Relaxed structures: ZrAlB4

In ZrAlB4, every Zr atom was replaced by Sc, Ti, Nb or Hf. Each began in the structure of ZrAlB4, and the atoms and the lattice relaxed within its symmetry.

TiAlB4 (Pmmm), held on the lattice of ZrAlB4, relaxed in PBE (VASP):
{"group": "Pmmm", "cell": {"a": 3.113, "b": 3.422, "c": 5.322}, "sites": [["Al", "1a", 0, 0, 0], ["B", "2r", 0, 0.5, 0.3329], ["B", "2t", 0.5, 0.5, 0.1669], ["Ti", "1d", 0.5, 0, 0.5]]}
